Relaxed structures: Ti2CoNiSi2

Films of Ti2CoNiSi2 with (010) faces were cut to different thicknesses. Each has the bulk's composition, and bare surfaces. Indices refer to the conventional cell of the ordered crystal (Pmc21). The in-plane lattice was held at the bulk's, and all atoms relaxed.

Ti2CoNiSi2 (Pmc21), relaxed in r2SCAN+rVV10:
{"group": "Pmc2_1", "cell": {"a": 3.639, "b": 6.903, "c": 6.106}, "sites": [["Co", "2a", 0, 0.3109, 0.8608], ["Ni", "2b", 0.5, 0.1862, 0.1447], ["Si", "2a", 0, 0.372, 0.2289], ["Si", "2b", 0.5, 0.1359, 0.7697], ["Ti", "2a", 0, 0.0667, 0.4783], ["Ti", "2b", 0.5, 0.4356, 0.5176]]}

The (010) surface of Ti2CoNiSi2 (Pmc21), 6.9 Å film, relaxed in r2SCAN:
12
Lattice="6.1201 0 0 0 3.6454 0 0 0 18.9774" pbc="T T F"
Ti 2.995 0 6.719
Si 4.823 1.823 6.872
Ni 0.9 1.823 7.457
Co 5.189 0 8.12
Si 1.318 0 8.684
Ti 3.136 1.823 8.916
Ti 0.075 1.823 10.061
Si 4.378 0 10.294
Co 2.129 0 10.858
Ni 3.96 1.823 11.52
Si 1.763 1.823 12.106
Ti 6.055 0 12.258

The (010) surface of Ti2CoNiSi2 (Pmc21), 6.9 Å film, relaxed in PBEsol:
12
Lattice="6.0836 0 0 0 3.6311 0 0 0 18.9774" pbc="T T F"
Ti 2.959 0 6.733
Si 4.79 1.816 6.868
Ni 0.907 1.816 7.453
Co 5.159 0 8.117
Si 1.312 0 8.699
Ti 3.124 1.816 8.909
Ti 0.083 1.816 10.068
Si 4.353 0 10.278
Co 2.117 0 10.861
Ni 3.949 1.816 11.524
Si 1.749 1.816 12.11
Ti 6 0 12.245

The (010) surface of Ti2CoNiSi2 (Pmc21), 6.9 Å film, relaxed in r2SCAN+rVV10:
12
Lattice="6.1064 0 0 0 3.6387 0 0 0 18.9774" pbc="T T F"
Ti 2.978 0 6.716
Si 4.814 1.819 6.867
Ni 0.903 1.819 7.456
Co 5.177 0 8.121
Si 1.315 0 8.687
Ti 3.132 1.819 8.915
Ti 0.079 1.819 10.062
Si 4.369 0 10.29
Co 2.123 0 10.856
Ni 3.956 1.819 11.521
Si 1.761 1.819 12.111
Ti 6.031 0 12.261

The (010) surface of Ti2CoNiSi2 (Pmc21), 13.8 Å film, relaxed in r2SCAN:
24
Lattice="6.1201 0 0 0 3.6454 0 0 0 25.8811" pbc="T T F"
Ti 3.013 0 6.727
Si 4.808 1.823 6.902
Ni 0.908 1.823 7.445
Co 5.2 0 8.121
Si 1.339 0 8.663
Ti 3.141 1.823 8.99
Ti 0.084 1.823 10.003
Si 4.438 0 10.345
Co 2.202 0 10.804
Ni 3.943 1.823 11.634
Si 1.659 1.823 12.026
Ti 5.986 0 12.452
Ti 2.926 0 13.429
Si 4.719 1.823 13.855
Ni 0.883 1.823 14.247
Co 5.262 0 15.077
Si 1.378 0 15.536
Ti 3.144 1.823 15.878
Ti 0.081 1.823 16.891
Si 4.399 0 17.218
Co 2.14 0 17.76
Ni 3.968 1.823 18.436
Si 1.748 1.823 18.979
Ti 6.073 0 19.154

The (010) surface of Ti2CoNiSi2 (Pmc21), 13.8 Å film, relaxed in PBEsol:
24
Lattice="6.0836 0 0 0 3.6311 0 0 0 25.8811" pbc="T T F"
Ti 2.976 0 6.744
Si 4.777 1.816 6.904
Ni 0.916 1.816 7.449
Co 5.169 0 8.127
Si 1.332 0 8.684
Ti 3.132 1.816 8.987
Ti 0.089 1.816 10.013
Si 4.413 0 10.34
Co 2.183 0 10.814
Ni 3.924 1.816 11.632
Si 1.645 1.816 12.036
Ti 5.945 0 12.449
Ti 2.903 0 13.432
Si 4.687 1.816 13.845
Ni 0.882 1.816 14.249
Co 5.225 0 15.067
Si 1.371 0 15.541
Ti 3.131 1.816 15.868
Ti 0.09 1.816 16.894
Si 4.374 0 17.197
Co 2.127 0 17.754
Ni 3.958 1.816 18.432
Si 1.735 1.816 18.977
Ti 6.018 0 19.137

The (010) surface of Ti2CoNiSi2 (Pmc21), 13.8 Å film, relaxed in r2SCAN+rVV10:
24
Lattice="6.1064 0 0 0 3.6387 0 0 0 25.8811" pbc="T T F"
Ti 2.994 0 6.727
Si 4.798 1.819 6.905
Ni 0.911 1.819 7.449
Co 5.188 0 8.129
Si 1.337 0 8.673
Ti 3.138 1.819 8.996
Ti 0.085 1.819 10.009
Si 4.429 0 10.349
Co 2.197 0 10.808
Ni 3.935 1.819 11.636
Si 1.655 1.819 12.029
Ti 5.973 0 12.453
Ti 2.92 0 13.428
Si 4.708 1.819 13.852
Ni 0.881 1.819 14.245
Co 5.25 0 15.073
Si 1.375 0 15.532
Ti 3.139 1.819 15.872
Ti 0.085 1.819 16.885
Si 4.39 0 17.209
Co 2.134 0 17.752
Ni 3.964 1.819 18.432
Si 1.745 1.819 18.976
Ti 6.047 0 19.154

The (010) surface of Ti2CoNiSi2 (Pmc21), 20.7 Å film, relaxed in r2SCAN:
36
Lattice="6.1201 0 0 0 3.6454 0 0 0 32.7848" pbc="T T F"
Ti 3.017 0 6.72
Si 4.809 1.823 6.897
Ni 0.908 1.823 7.437
Co 5.201 0 8.116
Si 1.341 0 8.654
Ti 3.143 1.823 8.985
Ti 0.086 1.823 9.993
Si 4.44 0 10.341
Co 2.206 0 10.795
Ni 3.945 1.823 11.633
Si 1.658 1.823 12.015
Ti 5.987 0 12.451
Ti 2.926 0 13.405
Si 4.713 1.823 13.868
Ni 0.883 1.823 14.229
Co 5.261 0 15.081
Si 1.393 0 15.513
Ti 3.164 1.823 15.939
Ti 0.103 1.823 16.846
Si 4.453 0 17.272
Co 2.201 0 17.704
Ni 3.943 1.823 18.556
Si 1.653 1.823 18.917
Ti 5.986 0 19.379
Ti 2.927 0 20.334
Si 4.718 1.823 20.77
Ni 0.885 1.823 21.152
Co 5.266 0 21.989
Si 1.38 0 22.443
Ti 3.146 1.823 22.792
Ti 0.083 1.823 23.8
Si 4.401 0 24.131
Co 2.141 0 24.669
Ni 3.968 1.823 25.348
Si 1.749 1.823 25.888
Ti 6.077 0 26.064

The (010) surface of Ti2CoNiSi2 (Pmc21), 20.7 Å film, relaxed in PBEsol:
36
Lattice="6.0836 0 0 0 3.6311 0 0 0 32.7848" pbc="T T F"
Ti 2.98 0 6.743
Si 4.778 1.816 6.905
Ni 0.917 1.816 7.447
Co 5.17 0 8.128
Si 1.334 0 8.681
Ti 3.134 1.816 8.988
Ti 0.091 1.816 10.009
Si 4.416 0 10.342
Co 2.187 0 10.812
Ni 3.927 1.816 11.637
Si 1.645 1.816 12.032
Ti 5.946 0 12.455
Ti 2.904 0 13.413
Si 4.682 1.816 13.863
Ni 0.882 1.816 14.238
Co 5.221 0 15.08
Si 1.387 0 15.521
Ti 3.153 1.816 15.933
Ti 0.111 1.816 16.852
Si 4.429 0 17.264
Co 2.179 0 17.705
Ni 3.924 1.816 18.547
Si 1.64 1.816 18.922
Ti 5.945 0 19.371
Ti 2.904 0 20.33
Si 4.687 1.816 20.753
Ni 0.885 1.816 21.148
Co 5.229 0 21.973
Si 1.374 0 22.443
Ti 3.133 1.816 22.776
Ti 0.092 1.816 23.796
Si 4.376 0 24.103
Co 2.129 0 24.657
Ni 3.958 1.816 25.338
Si 1.736 1.816 25.88
Ti 6.022 0 26.042

The (010) surface of Ti2CoNiSi2 (Pmc21), 20.7 Å film, relaxed in r2SCAN+rVV10:
36
Lattice="6.1064 0 0 0 3.6387 0 0 0 32.7848" pbc="T T F"
Ti 2.998 0 6.727
Si 4.799 1.819 6.906
Ni 0.911 1.819 7.448
Co 5.189 0 8.131
Si 1.338 0 8.67
Ti 3.139 1.819 8.998
Ti 0.087 1.819 10.006
Si 4.431 0 10.352
Co 2.2 0 10.807
Ni 3.937 1.819 11.642
Si 1.654 1.819 12.025
Ti 5.974 0 12.459
Ti 2.919 0 13.412
Si 4.702 1.819 13.872
Ni 0.881 1.819 14.234
Co 5.249 0 15.083
Si 1.391 0 15.515
Ti 3.157 1.819 15.939
Ti 0.104 1.819 16.846
Si 4.444 0 17.269
Co 2.196 0 17.702
Ni 3.934 1.819 18.551
Si 1.649 1.819 18.913
Ti 5.972 0 19.373
Ti 2.92 0 20.326
Si 4.707 1.819 20.76
Ni 0.884 1.819 21.142
Co 5.253 0 21.978
Si 1.378 0 22.432
Ti 3.14 1.819 22.779
Ti 0.086 1.819 23.786
Si 4.392 0 24.115
Co 2.136 0 24.653
Ni 3.964 1.819 25.336
Si 1.746 1.819 25.878
Ti 6.051 0 26.058
